Crystal record: AlB5N3P3 (Amm2)

The starting structure is that of BN (P-6m2), with 1/6 of the B replaced by Al and 1/2 of the N replaced by P in one ordered arrangement.

We optimised the atoms and lattice with plane-wave r2SCAN+D3(BJ) in our DFT code, keeping the symmetry. We then ran the hybrid HSE06@PBE (GPAW) on the result. For comparison we relaxed it with PBE+D3(BJ) (our DFT code).

Computing times, on virtual CPUs of a shared Intel Xeon (Granite Rapids) server
Method | k-points | One run
r2SCAN+D3(BJ) (our DFT code) | 4×6×6 | 72 s on 1 CPU
r2SCAN+D3(BJ) (VASP) | 4×6×6 | not given
PBE+D3(BJ) (our DFT code) | 4×6×6 | 50 s on 1 CPU
r2SCAN+rVV10 (VASP) | 4×6×6 | not given
HSE06@PBE (GPAW) | 2×3×3 | not given
One run is the wall time to compute the 12-atom cell from scratch, at fixed geometry with those k-points, plus any analysis of its bands, orbitals and charges, which differs between methods.

A machine-learned potential finds that this structure, once disturbed, distorts and gains at least 255 meV per atom. The formation energy's elemental references include orthorhombic P.

The crystal is orthorhombic (Amm2). Its primitive cell in POSCAR format:
AlB5N3P3
1.0
6.6916 0 0
0 4.4708 2.6041
0 -4.4708 2.6041
B N Al P
5 3 1 3
Direct
0 0.6929 0.0774
0 0.0774 0.6929
0.5 0.977 0.2607
0 0.3048 0.3048
0.5 0.2607 0.977
0 0.0251 0.3559
0 0.3559 0.0251
0.5 0.022 0.022
0.5 0.693 0.693
0 0.6917 0.6917
0.5 0.2626 0.6368
0.5 0.6368 0.2626

Method | Band gap (eV) | Formation energy (eV/atom) | Volume per atom (Å³) | Harmonic-mean electron mass (m_e)
r2SCAN+D3(BJ) | 0.79 | −0.164 | 12.98 | 0.257
HSE06@PBE | 1.14 | n/a | n/a | n/a
PBE+D3(BJ) | 0.53 | −0.087 | 12.50 | n/a

In r2SCAN+D3(BJ) the gap is direct; the valence edge is mainly P p; the conduction edge is mainly B p. The tight-binding model GFN1-xTB disagrees on the band gap, giving 0.10 eV. Local-orbital LDA in the program CP2K disagrees on the harmonic-mean electron mass, giving 0.162 m_e.

At 0 K, PBE+D3(BJ) finds it unstable, with imaginary vibration at the zone centre (down to 250i cm⁻¹).